Orthorhombic TaWMo2 from first principles

The starting structure is that of W (Im-3m), with 1/2 of the W replaced by Mo and 1/4 of the W replaced by Ta in one ordered arrangement.

Method
PBE: plane-wave DFT (VASP), gave the structure
SevenNet-0: machine-learned potential, relaxed for itself

Computing times, on virtual CPUs of a shared server
Method | k-points | One run
PBE (VASP) | 12×12×12 | 2.6 min on 1 CPU
r2SCAN (VASP) | 12×12×12 | 2.2 min on 4 CPUs
SevenNet-0 | n/a | under 1 s on 1 CPU
One run is the wall time to compute the 4-atom cell from scratch, at fixed geometry with those k-points, plus any analysis of its bands, orbitals and charges, which differs between methods.

The plasma energy is the unscreened one, from the bands' slopes on the Fermi surface, which was sampled on a fine grid of its own, and not on the k-mesh. It is not the plasmon's energy, which is shifted by transitions between bands. Among metals that have been measured, Drude fits to optical data mostly come within 10% of such values for simple and noble metals. They are up to about 40% lower for transition metals and their compounds, and lower still for strongly correlated ones. The mean over directions is a root mean square. Spin-orbit coupling can matter with Ta and W: in tests on metals with 5d elements, it lowered the plasma energy by 5% typically and 17% at most. The product ρλ of resistivity and mean free path follows from the Fermi surface alone, which was sampled on a fine grid of its own, and not on the k-mesh. It assumes one mean free path λ for all electrons, and gives neither ρ nor λ by itself. The smaller it is, the less resistivity a thin film's or wire's surfaces add. As a guide to real films it is rough: among metals that have been measured, fits to resistivity against thickness match it for some, and are larger for most, at times tenfold. The mean over directions is a harmonic one. Spin-orbit coupling can matter with Ta and W: in tests on W and Pt, it raised ρλ by 10 to 25%.

Properties
Property | Method and value
Formation energy (eV/atom) | PBE gives −0.098, SevenNet-0 gives −0.198
Volume per atom (Å³) | PBE gives 16.43, SevenNet-0 gives 16.52
Drude plasma energy (mean over directions), in eV | PBE gives 6.88
Resistivity times mean free path, ρλ (mean over directions), in 10⁻¹⁶ Ω m² | PBE gives 9.33

It has no band gap in PBE.

Stability
At 0 K, SevenNet-0 finds no imaginary vibration in a supercell of 64 atoms.

Structure
data_TaWMo2
_symmetry_space_group_name_H-M 'Immm'
_symmetry_Int_Tables_number 71
_cell_length_a 3.204
_cell_length_b 4.547
_cell_length_c 9.024
_cell_angle_alpha 90
_cell_angle_beta 90
_cell_angle_gamma 90
loop_
_atom_site_label
_atom_site_fract_x
_atom_site_fract_y
_atom_site_fract_z
Mo1 0 0 0.253
Ta1 0.5 0 0
W1 0 0.5 0